Relaxed structures: Rh2NiAl4

Biaxial strain was applied to Rh2NiAl4 in the (0001) plane. Positive strain is tensile. Indices refer to the conventional cell of the ordered crystal (R-3m). The atoms and the rest of the lattice relaxed, so that the only stress is the imposed one.

Rh2NiAl4 (R-3m), -1.5% biaxial strain in the (0001) plane, relaxed in r2SCAN:
{"group": "R-3m", "cell": {"a": 4.08, "c": 20.265}, "sites": [["Al", "6c", 0, 0, 0.1298], ["Al", "6c", 0, 0, 0.3808], ["Ni", "3a", 0, 0, 0], ["Rh", "6c", 0, 0, 0.2551]]}

Rh2NiAl4 (R-3m), -1.5% biaxial strain in the (0001) plane, relaxed in PBEsol:
{"group": "R-3m", "cell": {"a": 4.075, "c": 20.231}, "sites": [["Al", "6c", 0, 0, 0.1298], ["Al", "6c", 0, 0, 0.3809], ["Ni", "3a", 0, 0, 0], ["Rh", "6c", 0, 0, 0.2551]]}

Rh2NiAl4 (R-3m), -1.5% biaxial strain in the (0001) plane, relaxed in HSE06:
{"group": "R-3m", "cell": {"a": 4.067, "c": 20.244}, "sites": [["Al", "6c", 0, 0, 0.1302], ["Al", "6c", 0, 0, 0.3816], ["Ni", "3a", 0, 0, 0], ["Rh", "6c", 0, 0, 0.2558]]}

Rh2NiAl4 (R-3m), -3% biaxial strain in the (0001) plane, relaxed in r2SCAN:
{"group": "R-3m", "cell": {"a": 4.017, "c": 20.562}, "sites": [["Al", "6c", 0, 0, 0.1302], ["Al", "6c", 0, 0, 0.3793], ["Ni", "3a", 0, 0, 0], ["Rh", "6c", 0, 0, 0.2546]]}

Rh2NiAl4 (R-3m), -3% biaxial strain in the (0001) plane, relaxed in PBEsol:
{"group": "R-3m", "cell": {"a": 4.012, "c": 20.541}, "sites": [["Al", "6c", 0, 0, 0.1303], ["Al", "6c", 0, 0, 0.3793], ["Ni", "3a", 0, 0, 0], ["Rh", "6c", 0, 0, 0.2546]]}

Rh2NiAl4 (R-3m), -3% biaxial strain in the (0001) plane, relaxed in HSE06:
{"group": "R-3m", "cell": {"a": 4.005, "c": 20.54}, "sites": [["Al", "6c", 0, 0, 0.1306], ["Al", "6c", 0, 0, 0.3801], ["Ni", "3a", 0, 0, 0], ["Rh", "6c", 0, 0, 0.2552]]}

Rh2NiAl4 (R-3m), -4.5% biaxial strain in the (0001) plane, relaxed in r2SCAN:
{"group": "R-3m", "cell": {"a": 3.955, "c": 20.929}, "sites": [["Al", "6c", 0, 0, 0.1308], ["Al", "6c", 0, 0, 0.3776], ["Ni", "3a", 0, 0, 0], ["Rh", "6c", 0, 0, 0.2539]]}

Rh2NiAl4 (R-3m), -4.5% biaxial strain in the (0001) plane, relaxed in PBEsol:
{"group": "R-3m", "cell": {"a": 3.95, "c": 20.92}, "sites": [["Al", "6c", 0, 0, 0.1309], ["Al", "6c", 0, 0, 0.3775], ["Ni", "3a", 0, 0, 0], ["Rh", "6c", 0, 0, 0.2539]]}

Rh2NiAl4 (R-3m), -4.5% biaxial strain in the (0001) plane, relaxed in HSE06:
{"group": "R-3m", "cell": {"a": 3.943, "c": 20.898}, "sites": [["Al", "6c", 0, 0, 0.131], ["Al", "6c", 0, 0, 0.3784], ["Ni", "3a", 0, 0, 0], ["Rh", "6c", 0, 0, 0.2546]]}

Rh2NiAl4 (R-3m), -4.5% biaxial strain in the (0001) plane, other dimensions held, relaxed in r2SCAN:
{"group": "R-3m", "cell": {"a": 3.955, "c": 20.001}, "sites": [["Al", "6c", 0, 0, 0.1304], ["Al", "6c", 0, 0, 0.3805], ["Ni", "3a", 0, 0, 0], ["Rh", "6c", 0, 0, 0.2547]]}

Rh2NiAl4 (R-3m), -4.5% biaxial strain in the (0001) plane, other dimensions held, relaxed in PBEsol:
{"group": "R-3m", "cell": {"a": 3.95, "c": 19.959}, "sites": [["Al", "6c", 0, 0, 0.1305], ["Al", "6c", 0, 0, 0.3806], ["Ni", "3a", 0, 0, 0], ["Rh", "6c", 0, 0, 0.2547]]}

Rh2NiAl4 (R-3m), -4.5% biaxial strain in the (0001) plane, other dimensions held, relaxed in HSE06:
{"group": "R-3m", "cell": {"a": 3.943, "c": 20.002}, "sites": [["Al", "6c", 0, 0, 0.1308], ["Al", "6c", 0, 0, 0.3811], ["Ni", "3a", 0, 0, 0], ["Rh", "6c", 0, 0, 0.2553]]}
